Relaxed structures: LaYCo4P4

In LaYCo4P4, the spins of the Co atoms were started parallel, alternating in sign from one plane of Co to the next, or absent. Indices refer to the conventional cell of the ordered crystal (C2/m). On the tetragonal axes of the simpler crystal in which Y and La aren't told apart, (110) is of the type {101}. The atoms, the lattice and the sizes of the moments relaxed in each state.

LaYCo4P4 (C2/m), spins ferromagnetic, relaxed in PBE (VASP):
{"group": "C2/m", "cell": {"a": 10.403, "b": 3.893, "c": 7.789, "beta": 111.95}, "sites": [["Co", "4i", 0.2486, 0, 0.3716], ["Co", "4i", 0.2492, 0.5, 0.1222], ["La", "2c", 0, 0, 0.5], ["P", "4i", 0.1316, 0.5, 0.8191], ["P", "4i", 0.1333, 0.5, 0.3134], ["Y", "2a", 0, 0, 0]]}

LaYCo4P4 (C2/m), spins alternating (110) planes, relaxed in PBE (VASP):
{"group": "C2/m", "cell": {"a": 10.381, "b": 3.875, "c": 7.758, "beta": 111.93}, "sites": [["Co", "4i", 0.2488, 0, 0.3713], ["Co", "4i", 0.2494, 0.5, 0.1224], ["La", "2c", 0, 0, 0.5], ["P", "4i", 0.1293, 0.5, 0.8185], ["P", "4i", 0.1314, 0.5, 0.3119], ["Y", "2a", 0, 0, 0]]}

LaYCo4P4 (C2/m), no spin, relaxed in PBE (VASP):
{"group": "C2/m", "cell": {"a": 10.376, "b": 3.874, "c": 7.755, "beta": 111.91}, "sites": [["Co", "4i", 0.2488, 0, 0.3712], ["Co", "4i", 0.2495, 0.5, 0.1223], ["La", "2c", 0, 0, 0.5], ["P", "4i", 0.1291, 0.5, 0.8185], ["P", "4i", 0.1313, 0.5, 0.3118], ["Y", "2a", 0, 0, 0]]}
